Relaxed structures: ZrAsBr

Biaxial strain was applied to a sheet of ZrAsBr in its plane. Positive strain is tensile. Only the atoms relaxed in the strained cells.

A sheet of ZrAsBr, relaxed in PBE (Quantum ESPRESSO):
3
Lattice="3.8357 0 0 -1.9179 3.3218 0 0 0 16.2728" pbc="T T F"
Br 0 2.215 6.496
Zr 0 0 8.37
As 1.918 1.107 9.754

A sheet of ZrAsBr, +1% biaxial strain in its plane, relaxed in PBE (Quantum ESPRESSO):
3
Lattice="3.874 0 0 -1.937 3.355 0 0 0 16.2728" pbc="T T F"
Br 0 2.237 6.512
Zr 0 0 8.374
As 1.937 1.118 9.735

A sheet of ZrAsBr, +2% biaxial strain in its plane, relaxed in PBE (Quantum ESPRESSO):
3
Lattice="3.9124 0 0 -1.9562 3.3882 0 0 0 16.2728" pbc="T T F"
Br 0 2.259 6.528
Zr 0 0 8.379
As 1.956 1.129 9.714

A sheet of ZrAsBr, +4% biaxial strain in its plane, relaxed in PBE (Quantum ESPRESSO):
3
Lattice="3.9891 0 0 -1.9945 3.4546 0 0 0 16.2728" pbc="T T F"
Br 0 2.303 6.559
Zr 0 0 8.388
As 1.995 1.152 9.673
